Orthorhombic Cd3ZnS3Se from first principles

Cd3ZnS3Se was built from Cd3ZnS3Se (R3m; itself made from Cd3ZnS4 by substitution) by rearranging the S and Se atoms into a pattern of space group Imm2.

How was it computed?
Our DFT code relaxed the cell in PBEsol, with our DFT code's soft PAW datasets, plane waves to 420 eV, Gaussian smearing of 0.02 eV. That geometry also served for the hybrid HSE06@PBE (GPAW).

Computing times, on virtual CPUs of a shared Intel Xeon (Granite Rapids) server
Method | k-points | One run
PBEsol (our DFT code) | 4×4×4 | 3.5 min on 1 CPU
r2SCAN (our DFT code) | 4×4×4 | 2.1 min on 2 CPUs
HSE06@PBE (GPAW) | 2×2×2 | not given
One run is the wall time to compute the 16-atom cell from scratch, at fixed geometry with those k-points, plus any analysis of its bands, orbitals and charges, which differs between methods.

The formation energy's elemental references include the S8 molecule.

Where are the atoms?
The crystal is orthorhombic (Imm2). Its primitive cell in POSCAR format:
Cd3ZnS3Se
1.0
-8.1607 0.0183 0.0021
4.0951 0.0087 7.0589
-4.078 6.673 -2.3736
S Se Zn Cd
6 2 2 6
Direct
0.3819 0.1417 0.3796
0.8791 0.6389 0.8797
0.8535 0.6132 0.3796
0.3562 0.116 0.8797
0.3813 0.6138 0.3791
0.3813 0.6138 0.8528
0.8795 0.1157 0.8808
0.8795 0.1157 0.3549
0.0068 0.9884 0.9905
0.4987 0.4964 0.4986
0.0046 0.9905 0.4927
0.4977 0.4974 0.9996
0.4886 0.9925 0.5018
0.0026 0.5065 0.0016
0.0026 0.5065 0.5018
0.4886 0.9925 0.0016

What does the calculation predict?
Method | Band gap (eV) | Formation energy (eV/atom) | Volume per atom (Å³)
PBEsol | 0.96 | −0.651 | 24.02
HSE06@PBE | 2.00 | n/a | n/a

In PBEsol the gap is direct in this ordered cell; the valence edge is mainly Se p and S p; the conduction edge is mainly Cd s and S s. r2SCAN in our DFT code disagrees on the formation energy, giving −0.830 eV/atom.

What is known of its stability?
At 0 K, the machine-learned potential PET-OMat-S finds no imaginary vibration at the zone centre.